Relaxed structures: B2AsSb

A uniaxial stress strained B2AsSb along [0001]. Positive strain is tensile. Indices refer to the conventional cell of the ordered crystal (R3m). On the cubic axes of the simpler crystal in which As and Sb aren't told apart, [0001] is of the type <111>. The atoms and the rest of the lattice relaxed, so that the only stress is the imposed one.

B2AsSb (R3m), relaxed in LDA (CP2K):
{"group": "R3m", "cell": {"a": 3.516, "c": 17.222}, "sites": [["As", "3a", 0, 0, 0.0012], ["B", "3a", 0, 0, 0.1196], ["B", "3a", 0, 0, 0.6299], ["Sb", "3a", 0, 0, 0.4993]]}

B2AsSb (R3m), -3% uniaxial strain along [0001], relaxed in PBEsol (Quantum ESPRESSO):
{"group": "R3m", "cell": {"a": 3.559, "c": 16.865}, "sites": [["As", "3a", 0, 0, 0.0004], ["B", "3a", 0, 0, 0.1204], ["B", "3a", 0, 0, 0.6305], ["Sb", "3a", 0, 0, 0.4988]]}

B2AsSb (R3m), -3% uniaxial strain along [0001], relaxed in r2SCAN (VASP):
{"group": "R3m", "cell": {"a": 3.572, "c": 16.935}, "sites": [["As", "3a", 0, 0, 0.0007], ["B", "3a", 0, 0, 0.1201], ["B", "3a", 0, 0, 0.6305], ["Sb", "3a", 0, 0, 0.4987]]}

B2AsSb (R3m), -3% uniaxial strain along [0001], relaxed in LDA (CP2K):
{"group": "R3m", "cell": {"a": 3.53, "c": 16.705}, "sites": [["As", "3a", 0, 0, 0.0005], ["B", "3a", 0, 0, 0.1204], ["B", "3a", 0, 0, 0.6304], ["Sb", "3a", 0, 0, 0.4987]]}

B2AsSb (R3m), -1.5% uniaxial strain along [0001], relaxed in PBEsol (Quantum ESPRESSO):
{"group": "R3m", "cell": {"a": 3.55, "c": 17.126}, "sites": [["As", "3a", 0, 0, 0.0008], ["B", "3a", 0, 0, 0.1199], ["B", "3a", 0, 0, 0.6302], ["Sb", "3a", 0, 0, 0.4991]]}

B2AsSb (R3m), -1.5% uniaxial strain along [0001], relaxed in r2SCAN (VASP):
{"group": "R3m", "cell": {"a": 3.565, "c": 17.197}, "sites": [["As", "3a", 0, 0, 0.001], ["B", "3a", 0, 0, 0.1197], ["B", "3a", 0, 0, 0.6303], ["Sb", "3a", 0, 0, 0.499]]}

B2AsSb (R3m), -1.5% uniaxial strain along [0001], relaxed in LDA (CP2K):
{"group": "R3m", "cell": {"a": 3.522, "c": 16.964}, "sites": [["As", "3a", 0, 0, 0.9992], ["B", "3a", 0, 0, 0.3698], ["B", "3a", 0, 0, 0.88], ["Sb", "3a", 0, 0, 0.501]]}

B2AsSb (R3m), +1.5% uniaxial strain along [0001], relaxed in PBEsol (Quantum ESPRESSO):
{"group": "R3m", "cell": {"a": 3.537, "c": 17.647}, "sites": [["As", "3a", 0, 0, 0.0014], ["B", "3a", 0, 0, 0.1191], ["B", "3a", 0, 0, 0.6298], ["Sb", "3a", 0, 0, 0.4997]]}

B2AsSb (R3m), +1.5% uniaxial strain along [0001], relaxed in r2SCAN (VASP):
{"group": "R3m", "cell": {"a": 3.552, "c": 17.721}, "sites": [["As", "3a", 0, 0, 0.0016], ["B", "3a", 0, 0, 0.1189], ["B", "3a", 0, 0, 0.63], ["Sb", "3a", 0, 0, 0.4994]]}

B2AsSb (R3m), +1.5% uniaxial strain along [0001], relaxed in LDA (CP2K):
{"group": "R3m", "cell": {"a": 3.51, "c": 17.48}, "sites": [["As", "3a", 0, 0, 0.0014], ["B", "3a", 0, 0, 0.1193], ["B", "3a", 0, 0, 0.6298], ["Sb", "3a", 0, 0, 0.4995]]}

B2AsSb (R3m), +3% uniaxial strain along [0001], relaxed in PBEsol (Quantum ESPRESSO):
{"group": "R3m", "cell": {"a": 3.531, "c": 17.908}, "sites": [["As", "3a", 0, 0, 0.9983], ["B", "3a", 0, 0, 0.3702], ["B", "3a", 0, 0, 0.8812], ["Sb", "3a", 0, 0, 0.5002]]}

B2AsSb (R3m), +3% uniaxial strain along [0001], relaxed in r2SCAN (VASP):
{"group": "R3m", "cell": {"a": 3.548, "c": 17.983}, "sites": [["As", "3a", 0, 0, 0.0018], ["B", "3a", 0, 0, 0.1186], ["B", "3a", 0, 0, 0.63], ["Sb", "3a", 0, 0, 0.4995]]}

B2AsSb (R3m), +3% uniaxial strain along [0001], relaxed in LDA (CP2K):
{"group": "R3m", "cell": {"a": 3.505, "c": 17.739}, "sites": [["As", "3a", 0, 0, 0.9983], ["B", "3a", 0, 0, 0.3703], ["B", "3a", 0, 0, 0.881], ["Sb", "3a", 0, 0, 0.5004]]}

B2AsSb (R3m), +3% uniaxial strain along [0001], other dimensions held, relaxed in PBEsol (Quantum ESPRESSO):
{"group": "R3m", "cell": {"a": 3.543, "c": 17.908}, "sites": [["As", "3a", 0, 0, 0.9984], ["B", "3a", 0, 0, 0.3702], ["B", "3a", 0, 0, 0.8811], ["Sb", "3a", 0, 0, 0.5003]]}

B2AsSb (R3m), +3% uniaxial strain along [0001], other dimensions held, relaxed in r2SCAN (VASP):
{"group": "R3m", "cell": {"a": 3.558, "c": 17.983}, "sites": [["As", "3a", 0, 0, 0.0018], ["B", "3a", 0, 0, 0.1187], ["B", "3a", 0, 0, 0.63], ["Sb", "3a", 0, 0, 0.4995]]}

B2AsSb (R3m), +3% uniaxial strain along [0001], other dimensions held, relaxed in LDA (CP2K):
{"group": "R3m", "cell": {"a": 3.516, "c": 17.739}, "sites": [["As", "3a", 0, 0, 0.9983], ["B", "3a", 0, 0, 0.3703], ["B", "3a", 0, 0, 0.881], ["Sb", "3a", 0, 0, 0.5004]]}
